Relaxed structures: Cd2ZnSe3

In Cd2ZnSe3, every Se atom was replaced by S or Te. Each began in the structure of Cd2ZnSe3, and the atoms and the lattice relaxed within its symmetry.

Cd2ZnSe3 (P3m1), relaxed in PBE (VASP):
{"group": "P3m1", "cell": {"a": 4.269, "c": 10.529}, "sites": [["Cd", "1b", "1/3", "2/3", 0.672], ["Cd", "1c", "2/3", "1/3", 0.3239], ["Se", "1a", 0, 0, 0.7654], ["Se", "1b", "1/3", "2/3", 0.4185], ["Se", "1c", "2/3", "1/3", 0.0695], ["Zn", "1a", 0, 0, 0.0007]]}

Cd2ZnS3 (P3m1), relaxed in PBE (VASP):
{"group": "P3m1", "cell": {"a": 4.071, "c": 10.061}, "sites": [["Cd", "1b", "1/3", "2/3", 0.6724], ["Cd", "1c", "2/3", "1/3", 0.3231], ["S", "1a", 0, 0, 0.7668], ["S", "1b", "1/3", "2/3", 0.4189], ["S", "1c", "2/3", "1/3", 0.0685], ["Zn", "1a", 0, 0, 0.0002]]}

Cd2ZnTe3 (P3m1), relaxed in PBE (VASP):
{"group": "P3m1", "cell": {"a": 4.572, "c": 11.256}, "sites": [["Cd", "1b", "1/3", "2/3", 0.6713], ["Cd", "1c", "2/3", "1/3", 0.3254], ["Te", "1a", 0, 0, 0.7631], ["Te", "1b", "1/3", "2/3", 0.418], ["Te", "1c", "2/3", "1/3", 0.0714], ["Zn", "1a", 0, 0, 0.0009]]}

Cd2ZnS3 (P3m1), held on the lattice of Cd2ZnSe3, relaxed in PBE (VASP):
{"group": "P3m1", "cell": {"a": 4.269, "c": 10.529}, "sites": [["Cd", "1b", "1/3", "2/3", 0.6736], ["Cd", "1c", "2/3", "1/3", 0.3257], ["S", "1a", 0, 0, 0.7651], ["S", "1b", "1/3", "2/3", 0.4186], ["S", "1c", "2/3", "1/3", 0.07], ["Zn", "1a", 0, 0, 0.997]]}
